Computed properties of Ru2GaP (P4/mmm)

This crystal was derived from Ru2AlP (P4/mmm) by replacing Al by Ga.

Method
The geometry is from r2SCAN (our DFT code, 500 eV cutoff) under symmetry constraints. Values from PBEsol (our DFT code) follow a separate relaxation.

Computing times, on virtual CPUs of a shared AMD EPYC server
Method | k-points | One run
r2SCAN (our DFT code) | 12×12×6 | 27 s on 1 CPU
PBEsol (our DFT code) | 12×12×6 | 19 s on 1 CPU
SCAN (GPAW) | 12×12×6 | not given
HSE06 (our DFT code) | 10×10×5 | 39 s on 2 CPUs
HISS (our DFT code) | 10×10×5 | 43 s on 2 CPUs
PBEsol+DMFT (w2dynamics) | 20×20×10 | not given
One run is the wall time to compute the 4-atom cell from scratch, at fixed geometry with those k-points, plus any analysis of its bands, orbitals and charges, which differs between methods. DMFT's k-points and times are for primitive cells, which can have fewer atoms, and one run covers its bands and all the iterations of its loop.

The formation energy's elemental references include orthorhombic P. The plasma energy is the unscreened one, from the bands' slopes on the Fermi surface, which was sampled on a fine grid of its own, and not on the k-mesh. It is not the plasmon's energy, which is shifted by transitions between bands. Among metals that have been measured, Drude fits to optical data mostly come within 10% of such values for simple and noble metals. They are up to about 40% lower for transition metals and their compounds, and lower still for strongly correlated ones. The mean over directions is a root mean square. The resistivity is only the part that phonons cause in a perfect, ordered crystal, by the Boltzmann equation with harmonic phonons and no thermal expansion. In tests, half of 74 compounds measured 1.1 to 2 times r2SCAN's value, or 1.2 to 2.1 times PBEsol's, in part from their defects. A quarter measured more, carbides often several times as much, and a few about a third less than was computed. The mean over directions is the inverse of the mean conductivity, and is near a polycrystal's value.

Properties
Property | r2SCAN | PBEsol
Formation energy (eV/atom) | −0.396 | −0.453
Volume per atom (Å³) | 12.88 | 12.74
Resistivity from phonons at 300 K (mean over directions), in μΩ cm | 7.21 | 6.29
Drude plasma energy (mean over directions), in eV | 6.31 | 6.28

It has no band gap in r2SCAN, and the states at the Fermi level are mainly Ru d. It has none in HSE06 or HISS either. VdW-DF2 in the program VASP disagrees on the formation energy, giving −0.075 eV/atom. Dynamical mean-field theory (PBEsol+DMFT in w2dynamics; U = 4.7 eV and J = 0.62 eV on Ru d; a static U of 2 eV on P p) describes the paramagnet at 600 K. Such results depend on U and J, and some true Mott insulators stay metals. The paramagnet is a Fermi liquid. It has a mass enhancement of 1.1 and no large unscreened d moment.

Stability
At 0 K, r2SCAN finds no imaginary vibration in a supercell of 128 atoms.

Structure
The crystal is tetragonal (P4/mmm). Its primitive cell in fractional coordinates:
a, b, c = 2.926, 2.926, 6.016 Å; α, β, γ = 90°, 90°, 90°
Ga 0.5 0.5 0
P 0.5 0.5 0.5
Ru 0 0 0.268
Ru 0 0 0.732